Relaxed structures from a DFT study of interstitial Ni in AlSb (F-43m)

They can include metastable forms and reference structures, such as a clean host or a free molecule. Learned potentials proposed many of the starting structures, and made any amorphous part.

A periodic cell (Al64NiSb64, charge -2), relaxed in r2SCAN+rVV10:
129
Lattice="-12.3163 0 12.3163 0 12.3163 12.3163 -12.3163 12.3163 0" pbc="T T T"
Al -9.266 9.272 0.058
Al -3.09 0.015 3.092
Al -6.173 3.092 3.086
Al -9.242 6.169 3.078
Al -12.331 9.241 3.093
Sb -4.621 4.632 4.624
Sb -7.701 7.713 4.621
Sb -10.784 10.797 4.623
Sb -13.859 13.874 4.628
Al -15.355 9.227 6.135
Al -9.23 15.363 6.145
Al -9.243 3.083 6.162
Al -3.083 3.094 6.177
Al -6.161 6.172 6.166
Al -9.245 9.252 6.164
Al -12.325 12.329 6.176
Sb -7.701 4.626 7.705
Sb -10.786 7.707 7.701
Sb -4.618 7.713 7.707
Sb -13.868 10.789 7.699
Sb -7.701 10.792 7.704
Sb -16.935 13.854 7.707
Sb -10.789 13.869 7.707
Sb -13.844 16.948 7.707
Al -12.329 3.1 9.232
Al -15.357 6.137 9.224
Al -9.244 6.169 9.247
Al -12.332 9.245 9.241
Al -6.162 9.252 9.249
Al -9.245 12.33 9.246
Al -18.474 15.399 9.248
Al -6.144 15.363 9.231
Al -15.393 18.483 9.248
Al -9.26 0.057 9.261
Al -0.058 9.275 9.271
Al -15.43 12.289 9.267
Al -12.306 15.42 9.271
Sb -17.016 10.729 10.737
Sb -10.786 4.631 10.79
Sb -13.868 7.703 10.783
Sb -7.698 7.705 10.79
Sb -10.783 10.78 10.784
Sb -4.622 10.8 10.787
Sb -13.863 13.847 10.769
Sb -20.017 13.876 10.801
Sb -7.707 13.869 10.79
Sb -16.929 16.937 10.789
Sb -10.756 17.002 10.758
Sb -13.874 20.026 10.808
Al -12.323 0.024 12.326
Al -15.408 3.105 12.318
Al -12.322 6.185 12.325
Al -9.239 9.246 12.333
Al -3.092 9.245 12.335
Al -15.425 9.266 12.295
Al -18.461 12.315 12.312
Al -12.324 12.322 12.328
Al -6.176 12.331 12.327
Al -21.544 15.416 12.333
Al -15.388 15.383 12.33
Al -9.268 15.421 12.308
Al -18.472 18.48 12.335
Al -12.325 18.467 12.327
Sb -16.944 7.708 13.848
Sb -7.702 16.947 13.848
Sb -13.862 4.638 13.864
Sb -10.781 7.706 13.87
Sb -20.02 10.811 13.875
Sb -13.855 10.764 13.857
Sb -7.698 10.79 13.87
Sb -10.765 13.848 13.865
Sb -23.098 13.879 13.869
Sb -16.946 13.86 13.864
Sb -4.625 13.873 13.861
Sb -19.98 16.906 13.87
Sb -13.866 16.94 13.868
Sb -16.897 19.99 13.87
Sb -10.803 20.024 13.873
Sb -13.862 23.113 13.866
Al -12.317 3.106 15.41
Al -9.224 6.14 15.361
Al -15.399 6.186 15.403
Al -6.134 9.231 15.36
Al -18.476 9.254 15.395
Al -12.293 9.267 15.427
Al -21.546 12.347 15.413
Al -15.384 12.327 15.386
Al -9.26 12.294 15.435
Al -12.325 15.384 15.39
Al -18.357 15.473 15.471
Al -15.472 18.36 15.474
Sb -19.979 19.985 16.817
Sb -13.844 7.708 16.947
Sb -16.933 10.791 16.938
Sb -19.982 13.879 16.91
Sb -13.862 13.862 16.946
Sb -7.696 13.853 16.945
Sb -23.073 16.946 16.945
Sb -10.781 16.938 16.928
Sb -13.865 19.986 16.899
Sb -16.931 23.079 16.936
Sb -10.737 10.736 17.017
Sb -17.125 17.123 17.128
Al -15.468 15.473 18.359
Al -15.391 9.254 18.481
Al -18.477 12.338 18.479
Al -12.312 12.318 18.464
Al -24.607 18.489 18.488
Al -12.328 18.479 18.473
Al -21.427 21.434 18.509
Al -18.471 24.618 18.482
Al -19.312 19.314 19.313
Sb -13.874 10.814 20.025
Sb -16.908 13.88 19.983
Sb -10.799 13.876 20.019
Sb -19.997 16.826 19.998
Sb -13.864 16.905 19.98
Sb -16.813 19.979 19.977
Sb -23.177 20.066 20.071
Sb -20.051 23.181 20.054
Ni -20.646 20.616 20.648
Al -18.508 21.426 21.424
Al -15.411 12.35 21.549
Al -21.464 18.489 21.467
Sb -13.865 13.879 23.101
Sb -16.942 16.946 23.073
Sb -23.103 23.114 23.107
Sb -20.064 20.061 23.18
Al -18.482 18.486 24.612

A periodic cell (Al64NiSb64, charge -1, atomic moments summing to 0.4 μB), relaxed in r2SCAN+rVV10:
129
Lattice="-12.3163 0 12.3163 0 12.3163 12.3163 -12.3163 12.3163 0" pbc="T T T"
Al -9.257 9.267 0.033
Al -3.079 0.014 3.079
Al -6.168 3.089 3.084
Al -9.24 6.171 3.081
Al -12.325 9.246 3.093
Sb -4.621 4.631 4.622
Sb -7.701 7.713 4.622
Sb -10.783 10.797 4.627
Sb -13.858 13.869 4.624
Al -15.359 9.235 6.132
Al -9.233 15.367 6.142
Al -9.239 3.09 6.161
Al -3.084 3.09 6.167
Al -12.325 6.166 6.159
Al -6.16 6.172 6.163
Al -9.243 9.252 6.164
Al -12.324 12.329 6.175
Sb -7.7 4.632 7.702
Sb -10.784 7.708 7.699
Sb -4.621 7.713 7.703
Sb -13.866 10.787 7.702
Sb -7.7 10.791 7.702
Sb -16.945 13.856 7.698
Sb -10.785 13.869 7.708
Sb -13.851 16.947 7.704
Al -12.323 3.101 9.233
Al -6.158 3.09 9.242
Al -15.36 6.134 9.229
Al -9.242 6.173 9.244
Al -3.08 6.17 9.242
Al -12.325 9.245 9.241
Al -6.163 9.252 9.246
Al -9.244 12.325 9.245
Al -6.141 15.367 9.235
Al -9.252 0.038 9.254
Al -0.032 9.268 9.261
Al -15.423 12.306 9.254
Al -12.316 15.413 9.261
Sb -10.783 4.636 10.785
Sb -13.867 7.705 10.779
Sb -7.697 7.707 10.787
Sb -16.992 10.783 10.781
Sb -10.785 10.784 10.785
Sb -4.626 10.797 10.786
Sb -20.016 13.875 10.79
Sb -13.867 13.854 10.775
Sb -7.708 13.868 10.786
Sb -16.928 16.941 10.783
Sb -10.801 16.98 10.801
Sb -13.869 20.028 10.793
Al -12.319 0.02 12.321
Al -15.395 3.09 12.321
Al -9.231 3.101 12.325
Al -12.321 6.182 12.321
Al -9.24 9.246 12.326
Al -3.092 9.247 12.328
Al -15.418 9.257 12.301
Al -18.474 12.345 12.34
Al -12.327 12.322 12.326
Al -6.175 12.329 12.326
Al -15.393 15.393 12.331
Al -9.262 15.412 12.316
Al -18.473 18.481 12.328
Al -12.352 18.481 12.352
Sb -13.858 4.634 13.86
Sb -16.943 7.706 13.85
Sb -10.779 7.706 13.866
Sb -20.019 10.799 13.872
Sb -13.863 10.768 13.857
Sb -7.703 10.787 13.867
Sb -23.091 13.872 13.86
Sb -16.943 13.881 13.881
Sb -10.777 13.856 13.868
Sb -4.624 13.87 13.86
Sb -19.979 16.91 13.867
Sb -13.886 16.945 13.887
Sb -7.704 16.947 13.851
Sb -16.902 19.99 13.865
Sb -10.791 20.027 13.869
Sb -13.855 23.107 13.858
Al -12.319 3.091 15.398
Al -9.229 6.136 15.361
Al -15.398 6.175 15.399
Al -6.133 9.235 15.36
Al -18.474 9.251 15.399
Al -12.306 9.258 15.414
Al -21.548 12.341 15.412
Al -15.389 12.33 15.39
Al -9.256 12.307 15.421
Al -12.329 15.396 15.396
Al -18.367 15.487 15.485
Al -15.487 18.376 15.489
Sb -20.023 20.028 16.84
Sb -13.85 7.707 16.944
Sb -16.932 10.791 16.936
Sb -19.981 13.877 16.913
Sb -13.882 13.883 16.944
Sb -7.699 13.854 16.944
Sb -23.073 16.932 16.929
Sb -10.779 16.943 16.932
Sb -13.863 19.99 16.904
Sb -16.921 23.08 16.921
Sb -10.788 10.785 16.987
Sb -17.144 17.143 17.145
Al -15.484 15.488 18.37
Al -15.396 9.251 18.478
Al -18.476 12.334 18.479
Al -12.341 12.348 18.476
Al -24.619 18.462 18.459
Al -21.51 21.511 18.461
Al -18.454 24.62 18.454
Al -19.271 19.276 19.272
Sb -13.87 10.8 20.022
Sb -16.911 13.878 19.984
Sb -10.788 13.876 20.018
Sb -20.038 16.852 20.039
Sb -13.863 16.91 19.98
Sb -23.151 20.035 20.038
Sb -16.837 20.024 20.021
Sb -20.029 23.151 20.027
Ni -20.648 20.642 20.648
Al -21.534 18.456 21.533
Al -18.463 21.505 21.504
Al -15.411 12.341 21.551
Sb -13.858 13.871 23.093
Sb -16.927 16.931 23.074
Sb -23.096 23.111 23.1
Sb -20.038 20.031 23.151
Al -18.458 18.46 24.62

A periodic cell (Al64NiSb64, charge +1, atomic moments summing to 0.7 μB), relaxed in r2SCAN+rVV10:
129
Lattice="-12.3163 0 12.3163 0 12.3163 12.3163 -12.3163 12.3163 0" pbc="T T T"
Al -0.015 0.017 0.015
Al -3.08 3.075 0.008
Al -9.273 9.283 0.044
Al -3.077 0 3.077
Al -0.009 3.075 3.078
Al -9.228 6.166 3.075
Al -3.077 6.154 3.076
Al -12.323 9.246 3.091
Al -9.247 12.326 3.092
Sb -4.614 4.611 4.612
Sb -7.687 7.7 4.615
Sb -10.781 10.78 4.629
Sb -13.859 13.852 4.624
Al -12.305 6.154 6.15
Al -6.149 6.156 6.149
Al -9.23 3.083 6.159
Al -15.384 9.222 6.16
Al -9.232 9.237 6.154
Al -12.321 12.315 6.166
Al -15.392 15.394 6.158
Al -9.232 15.378 6.156
Sb -7.689 4.623 7.691
Sb -10.77 7.695 7.691
Sb -4.615 7.7 7.688
Sb -13.859 10.769 7.7
Sb -7.691 10.777 7.69
Sb -16.934 13.845 7.703
Sb -10.778 13.855 7.7
Sb -13.842 16.946 7.694
Al -12.324 3.094 9.245
Al -6.157 3.082 9.231
Al -15.381 6.157 9.229
Al -9.231 6.159 9.232
Al -3.075 6.165 9.229
Al -12.31 9.231 9.231
Al -6.154 9.237 9.23
Al -15.405 12.296 9.24
Al -9.234 12.312 9.231
Al -3.091 12.326 9.246
Al -12.309 15.4 9.235
Al -6.159 15.379 9.231
Al -9.271 0.052 9.274
Al -0.045 9.282 9.275
Sb -10.775 4.63 10.776
Sb -13.854 7.699 10.772
Sb -7.689 7.696 10.771
Sb -16.972 10.758 10.772
Sb -10.769 10.769 10.769
Sb -4.629 10.78 10.779
Sb -13.854 13.847 10.768
Sb -20.013 13.881 10.789
Sb -7.702 13.854 10.775
Sb -16.925 16.932 10.765
Sb -10.771 16.962 10.771
Sb -13.873 20.02 10.788
Al -9.244 3.094 12.325
Al -18.427 6.132 12.302
Al -12.316 6.162 12.315
Al -6.149 6.154 12.305
Al -15.394 9.239 12.305
Al -9.233 9.23 12.31
Al -3.092 9.245 12.323
Al -18.483 12.323 12.316
Al -12.307 12.312 12.306
Al -6.168 12.315 12.32
Al -15.386 15.394 12.305
Al -9.236 15.4 12.308
Al -12.317 18.491 12.316
Sb -16.93 7.704 13.849
Sb -13.845 10.776 13.847
Sb -16.926 13.856 13.846
Sb -13.848 16.932 13.848
Sb -7.695 16.945 13.84
Sb -13.855 4.622 13.854
Sb -10.774 7.697 13.854
Sb -20.013 10.797 13.874
Sb -7.701 10.768 13.858
Sb -10.768 13.846 13.854
Sb -23.095 13.864 13.862
Sb -4.625 13.851 13.858
Sb -20.001 16.936 13.851
Sb -16.933 20.007 13.852
Sb -10.788 20.02 13.871
Sb -13.86 23.092 13.859
Al -9.229 6.155 15.38
Al -18.472 9.239 15.392
Al -12.303 9.239 15.396
Al -6.16 9.222 15.383
Al -15.384 12.318 15.384
Al -9.24 12.294 15.405
Al -18.468 15.391 15.389
Al -12.305 15.394 15.386
Al -6.159 15.394 15.39
Al -15.388 18.471 15.389
Sb -13.85 7.704 16.929
Sb -16.923 10.778 16.923
Sb -7.704 13.846 16.932
Sb -20.005 13.853 16.931
Sb -13.845 13.856 16.927
Sb -23.072 16.918 16.918
Sb -16.923 16.926 16.922
Sb -10.764 16.932 16.925
Sb -20.004 19.997 16.928
Sb -13.852 20.007 16.933
Sb -16.919 23.062 16.918
Sb -10.77 10.757 16.977
Al -12.304 6.131 18.425
Al -6.111 12.313 18.426
Al -15.392 9.239 18.471
Al -18.466 12.311 18.466
Al -12.315 12.323 18.484
Al -15.389 15.391 18.468
Al -18.467 18.459 18.465
Al -21.505 21.531 18.487
Sb -13.874 10.795 20.013
Sb -16.932 13.854 20.005
Sb -10.787 13.88 20.015
Sb -20.004 16.918 20.002
Sb -13.851 16.935 20.002
Sb -16.931 19.998 20.003
Sb -20.033 23.175 20.037
Sb -23.168 20.031 20.051
Ni -20.855 20.83 20.845
Al -21.524 18.468 21.521
Al -18.485 21.534 21.507
Sb -13.862 13.864 23.094
Sb -16.919 16.919 23.071
Sb -23.107 23.115 23.107
Sb -20.052 20.034 23.163

A periodic cell (Al27NiSb27), relaxed in r2SCAN+rVV10:
55
Lattice="9.2372 0 -9.2372 0 9.2372 -9.2372 9.2372 9.2372 0" pbc="T T T"
Sb 13.869 13.861 -16.951
Sb 10.734 10.81 -16.919
Sb 16.942 16.947 -16.94
Al 12.301 15.362 -15.41
Al 15.366 18.394 -15.357
Sb 10.808 7.729 -13.905
Sb 13.874 10.788 -13.86
Sb 7.571 10.855 -13.91
Sb 10.733 13.819 -13.906
Sb 16.95 13.86 -13.868
Sb 13.823 16.876 -13.822
Al 9.277 9.348 -12.423
Al 9.223 3.091 -12.292
Al 6.175 6.126 -12.301
Al 12.345 12.364 -12.34
Al 12.303 18.449 -12.297
Al 6.118 12.287 -12.22
Sb 10.923 4.641 -10.925
Sb 7.713 7.803 -10.898
Sb 13.911 7.732 -10.805
Sb 10.812 10.819 -10.801
Sb 7.712 13.865 -10.785
Sb 10.765 16.906 -10.77
Sb 4.582 10.733 -10.712
Sb 16.928 10.823 -10.717
Sb 13.907 13.828 -10.73
Al 9.524 6.42 -9.528
Al 12.436 9.348 -9.266
Al 12.294 3.091 -9.222
Al 3.11 6.156 -9.244
Al 6.182 9.21 -9.215
Al 9.253 12.323 -9.247
Al 6.273 3.191 -9.084
Sb 7.984 4.911 -7.958
Sb 4.66 7.654 -7.677
Sb 10.896 7.801 -7.715
Sb 7.713 10.784 -7.708
Sb 10.789 13.866 -7.706
Sb 13.922 10.855 -7.563
Ni 6.546 3.436 -6.57
Al 9.101 3.162 -6.276
Al 6.278 6.031 -6.282
Al 0.012 6.167 -6.169
Al 9.218 9.206 -6.178
Al 3.11 9.265 -6.201
Al 6.167 12.318 -6.167
Al 12.219 12.28 -6.112
Sb 4.705 4.501 -4.707
Sb 7.672 7.654 -4.66
Sb 10.713 10.728 -4.577
Al 3.225 6.204 -3.219
Al 9.244 6.152 -3.117
Al 6.22 9.269 -3.094
Al 0.013 0.008 -0.008
Al 6.173 6.167 -0.011

A periodic cell (Al27NiSb27, charge -2), relaxed in r2SCAN+rVV10:
55
Lattice="9.2372 0 -9.2372 0 9.2372 -9.2372 9.2372 9.2372 0" pbc="T T T"
Sb 13.964 13.937 -17.146
Sb 10.829 10.848 -16.968
Sb 17.002 16.993 -17.003
Al 12.344 9.292 -15.414
Al 12.78 15.06 -15.061
Al 15.029 12.789 -15.025
Sb 17.155 13.925 -13.959
Sb 10.811 7.753 -13.875
Sb 7.761 10.8 -13.868
Sb 13.926 17.161 -13.93
Sb 13.767 10.8 -13.767
Sb 10.781 13.79 -13.756
Ni 13.382 13.447 -13.397
Al 15.041 15.037 -12.81
Al 9.101 9.085 -12.297
Al 15.418 9.295 -12.346
Al 6.189 12.326 -12.331
Al 12.05 12.068 -12.058
Sb 7.48 7.471 -10.931
Sb 10.789 4.682 -10.781
Sb 13.877 7.759 -10.814
Sb 4.684 10.779 -10.764
Sb 16.971 10.848 -10.827
Sb 13.746 13.783 -10.787
Sb 7.774 13.855 -10.812
Sb 10.829 16.99 -10.825
Sb 10.565 10.532 -10.577
Al 6.165 3.125 -9.285
Al 3.102 6.186 -9.274
Al 9.237 6.286 -9.244
Al 6.293 9.21 -9.247
Al 12.292 9.096 -9.11
Al 9.119 12.248 -9.113
Sb 13.867 10.803 -7.766
Sb 10.816 13.854 -7.77
Sb 7.715 4.645 -7.717
Sb 4.636 7.73 -7.715
Sb 10.916 7.487 -7.492
Sb 7.525 10.855 -7.515
Al 0.127 6.225 -6.256
Al 9.255 9.219 -6.278
Al 6.239 0.108 -6.244
Al 3.098 3.086 -6.185
Al 9.279 3.122 -6.168
Al 6.171 6.179 -6.168
Sb 10.778 10.777 -4.669
Sb 4.637 4.625 -4.635
Sb 7.721 7.731 -4.636
Al 3.127 0.089 -3.113
Al 0.074 3.128 -3.124
Al 3.105 6.184 -3.102
Al 9.277 6.189 -3.097
Al 0.059 0.072 -0.057
Al 3.135 3.131 -0.062
Al 6.256 6.229 -0.131

A periodic cell (Al27NiSb27, charge -2), relaxed in r2SCAN+rVV10:
55
Lattice="9.2372 0 -9.2372 0 9.2372 -9.2372 9.2372 9.2372 0" pbc="T T T"
Sb 10.815 10.793 -16.905
Sb 13.778 13.866 -16.921
Sb 17.019 17.098 -16.86
Al 9.259 12.341 -15.381
Al 15.426 12.385 -15.361
Al 12.232 9.18 -15.273
Sb 10.575 7.532 -14.039
Sb 13.841 10.782 -13.87
Sb 7.744 10.808 -13.804
Sb 10.811 13.893 -13.845
Sb 16.907 13.887 -13.753
Sb 13.891 16.99 -13.834
Al 12.269 6.345 -12.367
Al 9.373 9.202 -12.371
Al 9.241 3.139 -12.282
Al 6.174 6.205 -12.261
Al 15.348 9.249 -12.279
Al 12.313 12.288 -12.292
Sb 10.804 4.702 -10.798
Sb 7.733 7.766 -10.783
Sb 4.643 10.849 -10.758
Sb 16.943 10.802 -10.777
Sb 7.722 13.912 -10.837
Sb 13.861 13.878 -10.772
Sb 10.806 16.988 -10.769
Sb 13.926 7.637 -10.697
Sb 10.732 10.819 -10.741
Al 12.346 9.263 -9.289
Al 9.268 0.068 -9.226
Al 6.174 3.107 -9.223
Al 12.275 3.125 -9.235
Al 3.125 6.201 -9.234
Al 9.252 6.205 -9.232
Al 6.148 9.234 -9.235
Al 9.196 12.444 -9.134
Al 6.332 15.381 -9.053
Ni 7.039 13.246 -8.207
Sb 7.717 4.658 -7.682
Sb 4.601 7.753 -7.663
Sb 10.803 7.752 -7.689
Sb 7.676 10.735 -7.702
Sb 13.865 10.798 -7.688
Sb 10.889 13.898 -7.709
Al 8.425 14.596 -6.976
Al 6.195 0.08 -6.127
Al 3.124 3.135 -6.149
Al 6.164 6.202 -6.147
Al 12.341 6.213 -6.135
Al 9.263 9.289 -6.14
Sb 4.606 4.7 -4.584
Sb 7.708 7.757 -4.605
Sb 10.792 10.851 -4.606
Al 3.105 0.064 -3.068
Al 6.181 3.145 -3.098
Al 9.271 6.212 -3.09

A periodic cell (Al27NiSb27, charge +1, atomic moments summing to 0.8 μB), relaxed in r2SCAN+rVV10:
55
Lattice="9.2372 0 -9.2372 0 9.2372 -9.2372 9.2372 9.2372 0" pbc="T T T"
Sb 10.819 10.776 -16.985
Sb 13.863 13.888 -16.95
Sb 16.978 16.931 -16.984
Al 15.403 12.352 -15.413
Al 15.424 18.422 -15.434
Sb 7.642 10.857 -13.959
Sb 10.707 7.81 -13.886
Sb 13.865 10.811 -13.879
Sb 10.781 13.888 -13.877
Sb 16.941 13.888 -13.876
Sb 13.859 16.956 -13.873
Al 6.166 6.184 -12.339
Al 9.194 9.353 -12.316
Al 12.329 12.354 -12.347
Al 12.151 6.404 -12.168
Sb 7.661 7.767 -10.804
Sb 4.634 10.819 -10.813
Sb 16.975 10.772 -10.846
Sb 10.777 10.853 -10.787
Sb 7.706 13.885 -10.806
Sb 13.861 13.887 -10.802
Sb 10.8 16.957 -10.813
Sb 10.72 4.66 -10.734
Sb 13.881 7.801 -10.726
Al 3.089 6.19 -9.258
Al 15.433 12.325 -9.34
Al 9.214 6.292 -9.232
Al 6.147 9.29 -9.231
Al 12.303 9.338 -9.218
Al 9.242 12.373 -9.233
Sb 7.713 4.574 -7.74
Sb 4.638 7.69 -7.697
Sb 10.79 7.762 -7.678
Sb 7.705 10.819 -7.708
Sb 13.954 10.842 -7.673
Sb 10.818 13.885 -7.701
Al 9.306 3.096 -6.21
Al 0.019 6.17 -6.171
Al 12.324 6.183 -6.178
Al 3.106 9.264 -6.174
Al 9.233 9.292 -6.154
Al 3.171 3.177 -6.135
Al 6.119 6.112 -6.14
Ni 5.956 3.551 -6.03
Sb 7.688 7.686 -4.66
Sb 10.824 10.827 -4.653
Sb 4.458 4.782 -4.433
Al 3.093 0.037 -3.102
Al 0.025 3.119 -3.123
Al 6.13 3.168 -3.136
Al 9.244 6.19 -3.099
Al 6.164 9.258 -3.129
Al 0.025 0.016 -0.041
Al 3.103 3.122 -0.028
Al 6.163 6.17 -0.022

A periodic cell (Al27NiSb27, charge +2), relaxed in HSE06:
55
Lattice="9.2372 0 -9.2372 0 9.2372 -9.2372 9.2372 9.2372 0" pbc="T T T"
Sb 10.812 10.758 -16.969
Sb 16.973 16.916 -16.972
Sb 13.871 13.861 -16.948
Al 15.404 12.335 -15.402
Sb 10.792 7.692 -13.867
Sb 7.721 10.79 -13.863
Sb 13.872 10.767 -13.872
Sb 10.722 13.843 -13.861
Sb 16.947 13.862 -13.869
Sb 13.891 17.045 -13.889
Ni 13.054 14.663 -13.074
Al 6.212 6.2 -12.327
Al 9.251 9.237 -12.34
Al 12.31 12.236 -12.297
Sb 10.792 4.622 -10.792
Sb 7.711 7.717 -10.765
Sb 13.868 7.692 -10.791
Sb 4.641 10.792 -10.78
Sb 10.755 10.757 -10.754
Sb 16.969 10.76 -10.812
Sb 7.701 13.85 -10.782
Sb 10.804 16.931 -10.799
Sb 13.862 13.843 -10.72
Al 9.259 6.163 -9.257
Al 6.237 3.044 -9.241
Al 3.07 6.19 -9.211
Al 12.342 9.239 -9.25
Al 6.162 9.263 -9.234
Al 9.236 12.34 -9.231
Sb 7.712 4.637 -7.709
Sb 4.637 7.704 -7.698
Sb 10.768 7.717 -7.712
Sb 7.701 10.786 -7.697
Sb 13.867 10.79 -7.718
Sb 10.787 13.851 -7.696
Al 6.248 0.045 -6.244
Al 9.243 3.041 -6.236
Al 3.099 3.098 -6.162
Al 0.019 6.168 -6.164
Al 6.166 6.173 -6.161
Al 12.334 6.206 -6.216
Al 3.09 9.24 -6.164
Al 9.239 9.262 -6.158
Sb 4.633 4.624 -4.63
Sb 7.703 7.703 -4.632
Sb 10.784 10.791 -4.637
Al 3.073 0.056 -3.068
Al 0.018 3.102 -3.093
Al 6.166 3.1 -3.095
Al 3.094 6.169 -3.093
Al 9.216 6.191 -3.064
Al 6.165 9.241 -3.09
Al 0.026 0.002 -0.027
Al 3.093 3.102 -0.018
Al 6.166 6.169 -0.019

A periodic cell (Al27NiSb27, charge +1, net moment 1 μB), relaxed in HSE06:
55
Lattice="9.2372 0 -9.2372 0 9.2372 -9.2372 9.2372 9.2372 0" pbc="T T T"
Sb 10.81 10.764 -16.969
Sb 16.969 16.92 -16.968
Sb 13.869 13.861 -16.95
Sb 10.792 7.699 -13.866
Sb 7.72 10.792 -13.864
Sb 13.875 10.773 -13.874
Sb 10.714 13.849 -13.855
Sb 16.95 13.861 -13.867
Sb 13.878 17.039 -13.874
Ni 13.027 14.673 -13.037
Al 6.212 6.191 -12.342
Al 9.251 9.23 -12.337
Al 12.321 12.242 -12.314
Sb 10.791 4.626 -10.79
Sb 7.71 7.718 -10.77
Sb 13.867 7.699 -10.791
Sb 4.644 10.801 -10.783
Sb 10.769 10.769 -10.768
Sb 16.969 10.764 -10.811
Sb 7.704 13.863 -10.786
Sb 10.803 16.945 -10.799
Sb 13.857 13.848 -10.713
Al 9.259 6.157 -9.256
Al 12.339 9.231 -9.25
Al 9.259 18.469 -9.26
Al 6.239 3.033 -9.237
Al 3.07 6.196 -9.21
Al 6.166 9.257 -9.238
Al 9.244 12.334 -9.241
Sb 7.713 4.641 -7.71
Sb 4.64 7.716 -7.698
Sb 10.773 7.718 -7.708
Sb 7.708 10.796 -7.704
Sb 13.868 10.79 -7.718
Sb 10.79 13.863 -7.7
Al 6.237 0.026 -6.232
Al 9.239 3.032 -6.238
Al 3.101 3.094 -6.167
Al 0.018 6.159 -6.161
Al 6.166 6.167 -6.163
Al 12.348 6.195 -6.211
Al 3.09 9.234 -6.162
Al 9.242 9.256 -6.162
Al 6.169 12.325 -6.167
Sb 4.635 4.633 -4.632
Sb 7.701 7.717 -4.636
Sb 10.787 10.801 -4.641
Al 3.072 0.055 -3.068
Al 0.021 3.091 -3.092
Al 6.169 3.095 -3.097
Al 3.092 6.159 -3.091
Al 9.213 6.197 -3.065
Al 6.162 9.234 -3.089
Al 3.093 3.092 -0.019
Al 6.162 6.159 -0.018

A periodic cell (Al27NiSb27), relaxed in HSE06:
55
Lattice="9.2372 0 -9.2372 0 9.2372 -9.2372 9.2372 9.2372 0" pbc="T T T"
Sb 16.949 16.902 -16.95
Sb 10.799 10.762 -16.947
Sb 13.861 13.847 -16.943
Al 9.247 12.283 -15.425
Al 12.344 15.359 -15.376
Al 15.427 18.449 -15.427
Sb 7.703 10.764 -13.865
Sb 13.861 10.779 -13.856
Sb 16.944 13.848 -13.861
Sb 10.775 7.703 -13.848
Sb 10.714 13.875 -13.846
Sb 13.839 16.991 -13.844
Ni 13.075 14.639 -13.066
Al 12.315 6.157 -12.313
Al 9.238 9.238 -12.301
Al 12.346 12.345 -12.339
Al 15.376 15.362 -12.347
Sb 10.773 4.625 -10.771
Sb 7.673 7.681 -10.797
Sb 13.851 7.701 -10.774
Sb 4.629 10.784 -10.776
Sb 10.795 10.803 -10.794
Sb 16.946 10.765 -10.799
Sb 7.693 13.848 -10.774
Sb 10.777 16.934 -10.776
Sb 13.85 13.88 -10.707
Al 3.063 6.183 -9.201
Al 9.234 6.174 -9.236
Al 6.165 9.232 -9.241
Al 12.302 9.236 -9.238
Al 9.246 12.313 -9.239
Al 15.425 12.284 -9.245
Al 9.239 18.469 -9.239
Sb 7.705 4.615 -7.703
Sb 4.63 7.708 -7.683
Sb 10.797 7.679 -7.675
Sb 7.706 10.773 -7.703
Sb 13.864 10.763 -7.704
Sb 10.779 13.85 -7.688
Al 3.095 3.072 -6.161
Al 6.162 6.147 -6.157
Al 9.247 9.231 -6.163
Al 6.161 12.316 -6.16
Al 0.014 6.147 -6.146
Al 3.088 9.232 -6.144
Sb 4.62 4.619 -4.617
Sb 7.691 7.707 -4.626
Sb 10.777 10.784 -4.627
Al 3.061 0.025 -3.059
Al 0.012 3.082 -3.084
Al 6.165 3.073 -3.091
Al 9.207 6.18 -3.06
Al 6.147 9.229 -3.085
Al 3.086 3.082 -0.009
Al 6.148 6.144 -0.012

A periodic cell (Al27NiSb27, charge -1, net moment 1 μB), relaxed in HSE06:
55
Lattice="9.2372 0 -9.2372 0 9.2372 -9.2372 9.2372 9.2372 0" pbc="T T T"
Sb 10.808 10.756 -16.955
Sb 13.874 13.854 -17.04
Sb 16.965 16.9 -16.963
Al 9.259 12.285 -15.425
Al 12.377 15.343 -15.436
Al 15.436 18.448 -15.431
Al 14.599 13.106 -14.603
Sb 10.788 7.682 -13.868
Sb 7.721 10.754 -13.866
Sb 17.047 13.825 -13.896
Sb 10.744 13.864 -13.853
Sb 13.866 16.966 -13.861
Sb 13.815 10.697 -13.81
Ni 13.227 14.469 -13.226
Al 15.442 15.317 -12.394
Al 9.247 9.206 -12.299
Al 6.176 12.298 -12.319
Al 12.321 12.281 -12.316
Sb 10.785 4.606 -10.786
Sb 7.662 7.678 -10.797
Sb 13.866 7.684 -10.79
Sb 4.672 10.738 -10.762
Sb 10.753 10.781 -10.755
Sb 16.959 10.754 -10.806
Sb 7.741 13.817 -10.779
Sb 10.805 16.921 -10.798
Sb 13.861 13.859 -10.741
Al 9.254 6.18 -9.259
Al 3.103 12.286 -9.276
Al 15.431 12.282 -9.255
Al 6.194 15.374 -9.291
Al 9.261 18.453 -9.257
Al 3.097 6.165 -9.212
Al 12.3 9.211 -9.248
Al 6.309 9.307 -9.164
Al 9.162 12.199 -9.158
Sb 7.721 4.614 -7.718
Sb 4.672 7.722 -7.727
Sb 10.785 7.689 -7.671
Sb 13.871 10.751 -7.719
Sb 10.787 13.815 -7.741
Sb 7.515 10.979 -7.506
Al 9.166 9.309 -6.297
Al 6.174 6.155 -6.171
Al 3.099 9.201 -6.176
Al 12.325 12.295 -6.174
Al 9.294 15.368 -6.196
Sb 7.73 7.718 -4.666
Sb 10.775 10.733 -4.666
Sb 4.642 4.596 -4.639
Al 3.095 0.024 -3.085
Al 3.096 6.132 -3.097
Al 9.215 6.168 -3.085
Al 6.179 9.199 -3.096
Al 9.283 12.28 -3.104
